Relaxed structures: LiAg3Pd2H4

Films of LiAg3Pd2H4 with (010) faces were cut to different thicknesses. Each has the bulk's composition, and bare surfaces. Indices refer to the conventional cell of the ordered crystal (Amm2). On the tetragonal axes of the simpler crystal in which Ag and Li aren't told apart, (010) is of the type {110}. The in-plane lattice was held at the bulk's, and all atoms relaxed.

LiAg3Pd2H4 (Amm2), relaxed in PBE (VASP):
{"group": "Amm2", "cell": {"a": 4.585, "b": 4.586, "c": 10.857}, "sites": [["Ag", "2a", 0, 0, 0.3419], ["Ag", "2a", 0, 0, 0.659], ["Ag", "2b", 0.5, 0, 0.8406], ["H", "2a", 0, 0, 0.1605], ["H", "2a", 0, 0, 0.8458], ["H", "2b", 0.5, 0, 0.3457], ["H", "2b", 0.5, 0, 0.6591], ["Li", "2b", 0.5, 0, 0.144], ["Pd", "2a", 0, 0, 0.0022], ["Pd", "2b", 0.5, 0, 0.5012]]}

The (010) surface of LiAg3Pd2H4 (Amm2), 4.6 Å film, relaxed in PBE (VASP):
20
Lattice="4.5842 0 0 0 10.8588 0 0 0 15.2898" pbc="T T F"
H 0 3.71 6.232
H 0 7.078 6.155
H 2.292 1.67 6.418
H 2.292 9.133 6.385
Ag 0 1.793 6.529
Li 2.292 3.828 6.547
Ag 0 9.065 6.501
Pd 0 5.417 6.59
Ag 2.292 7.193 6.551
Pd 2.292 10.837 6.555
Ag 2.292 1.764 8.739
Pd 2.292 5.408 8.734
Li 2.292 9.257 8.742
Pd 0 10.846 8.699
Ag 0 3.636 8.788
Ag 0 7.223 8.761
H 2.292 3.703 8.905
H 2.292 7.099 8.872
H 0 1.648 9.135
H 0 9.139 9.057

The (010) surface of LiAg3Pd2H4 (Amm2), 4.6 Å film, relaxed in PBEsol (SIESTA):
20
Lattice="4.393 0 0 0 11.0733 0 0 0 15.2898" pbc="T T F"
H 0 7.191 6.204
H 0 3.81 6.268
H 2.197 9.303 6.316
H 2.197 1.653 6.428
Li 2.197 3.953 6.521
Ag 0 9.229 6.503
Ag 0 1.872 6.558
Ag 2.197 7.348 6.64
Pd 2.197 11.019 6.554
Pd 0 5.524 6.705
Ag 2.197 1.812 8.65
Pd 0 11.061 8.585
Pd 2.197 5.482 8.736
Ag 0 7.409 8.732
Ag 0 3.692 8.787
Li 2.197 9.49 8.769
H 2.197 7.189 8.862
H 2.197 3.767 8.973
H 0 9.346 9.022
H 0 1.654 9.085

The (010) surface of LiAg3Pd2H4 (Amm2), 6.9 Å film, relaxed in PBE (VASP):
30
Lattice="4.5842 0 0 0 10.8588 0 0 0 17.5796" pbc="T T F"
H 0 7.098 6.148
H 0 3.704 6.292
H 2.292 9.147 6.43
H 2.292 1.684 6.457
Li 2.292 3.804 6.542
Pd 0 5.427 6.5
Ag 2.292 7.177 6.543
Ag 0 9.067 6.544
Ag 0 1.769 6.577
Pd 2.292 10.849 6.588
H 0 1.665 8.79
Ag 2.292 1.757 8.79
Ag 0 3.747 8.79
H 2.292 3.686 8.79
Pd 2.292 5.41 8.79
Ag 0 7.123 8.79
H 2.292 7.104 8.79
H 0 9.094 8.79
Li 2.292 9.32 8.79
Pd 0 10.812 8.79
Ag 0 1.769 11.003
Li 2.292 3.804 11.038
Ag 2.292 7.177 11.037
Ag 0 9.067 11.036
Pd 2.292 10.849 10.992
H 2.292 1.684 11.123
Pd 0 5.427 11.079
H 2.292 9.147 11.15
H 0 3.704 11.287
H 0 7.098 11.432

The (010) surface of LiAg3Pd2H4 (Amm2), 6.9 Å film, relaxed in PBEsol (SIESTA):
30
Lattice="4.393 0 0 0 11.0733 0 0 0 17.5796" pbc="T T F"
H 0 7.242 6.219
H 2.197 1.682 6.45
H 2.197 9.345 6.431
H 0 3.823 6.506
Li 2.197 3.897 6.577
Ag 2.197 7.339 6.629
Ag 0 9.25 6.605
Ag 0 1.787 6.651
Pd 0 5.566 6.661
Pd 2.197 11.053 6.654
H 0 1.666 8.79
Ag 2.197 1.788 8.79
H 2.197 3.736 8.79
Ag 0 3.772 8.79
Pd 2.197 5.493 8.79
H 2.197 7.191 8.79
Ag 0 7.333 8.79
H 0 9.273 8.79
Li 2.197 9.483 8.79
Pd 0 11.005 8.79
Ag 0 1.787 10.929
Pd 0 5.566 10.919
Pd 2.197 11.053 10.926
Li 2.197 3.897 11.002
Ag 2.197 7.339 10.95
Ag 0 9.25 10.974
H 2.197 1.682 11.13
H 0 3.823 11.074
H 2.197 9.345 11.148
H 0 7.242 11.36

The (010) surface of LiAg3Pd2H4 (Amm2), 9.2 Å film, relaxed in PBE (VASP):
40
Lattice="4.5842 0 0 0 10.8588 0 0 0 19.8694" pbc="T T F"
H 0 3.659 5.975
H 2.292 9.115 6.101
Li 2.292 3.801 6.491
H 0 7.01 6.536
Ag 2.292 7.216 6.534
Ag 0 9.093 6.493
Ag 0 1.875 6.577
Pd 0 5.324 6.558
Pd 2.292 10.792 6.565
H 2.292 1.615 6.671
H 2.292 3.719 8.607
Pd 0 0.008 8.698
H 0 1.709 8.809
Ag 2.292 1.75 8.803
Pd 2.292 5.424 8.75
Ag 0 7.114 8.776
H 0 9.145 8.761
Li 2.292 9.362 8.808
Ag 0 3.745 8.924
H 2.292 7.112 8.964
H 2.292 1.682 10.906
Ag 0 9.174 10.945
Ag 0 1.685 11.094
H 0 3.716 11.109
Li 2.292 3.932 11.061
H 0 7.139 11.061
Ag 2.292 7.179 11.066
Pd 2.292 10.853 11.119
Pd 0 5.438 11.172
H 2.292 9.149 11.263
H 2.292 7.044 13.199
H 0 1.581 13.334
Ag 2.292 1.786 13.335
Pd 2.292 5.363 13.305
Ag 0 7.304 13.292
Pd 0 10.754 13.312
Ag 0 3.663 13.376
Li 2.292 9.23 13.379
H 2.292 3.685 13.768
H 0 9.089 13.895

The (010) surface of LiAg3Pd2H4 (Amm2), 9.2 Å film, relaxed in PBEsol (SIESTA):
40
Lattice="4.393 0 0 0 11.0733 0 0 0 19.8694" pbc="T T F"
H 0 3.765 6.245
H 2.197 9.319 6.296
H 0 7.178 6.501
Li 2.197 3.892 6.599
Ag 0 9.259 6.644
H 2.197 1.648 6.685
Ag 0 1.887 6.701
Pd 0 5.477 6.71
Ag 2.197 7.364 6.689
Pd 2.197 11.023 6.683
Ag 2.197 1.798 8.828
H 2.197 3.785 8.751
Pd 2.197 5.515 8.833
Ag 0 7.291 8.835
H 0 9.324 8.803
Li 2.197 9.494 8.833
Pd 0 11.066 8.772
H 0 1.706 8.895
Ag 0 3.794 8.92
H 2.197 7.222 8.93
H 2.197 1.686 10.939
Ag 0 9.331 10.949
Ag 0 1.755 11.034
Li 2.197 3.957 11.037
H 0 7.243 10.975
Ag 2.197 7.334 11.041
Pd 2.197 11.052 11.037
H 0 3.787 11.067
Pd 0 5.529 11.097
H 2.197 9.322 11.118
Ag 2.197 1.827 13.18
Ag 0 3.723 13.226
Pd 2.197 5.486 13.186
H 2.197 7.185 13.185
Ag 0 7.424 13.168
Pd 0 11.014 13.159
Li 2.197 9.429 13.271
H 0 1.641 13.368
H 2.197 3.782 13.573
H 0 9.301 13.624
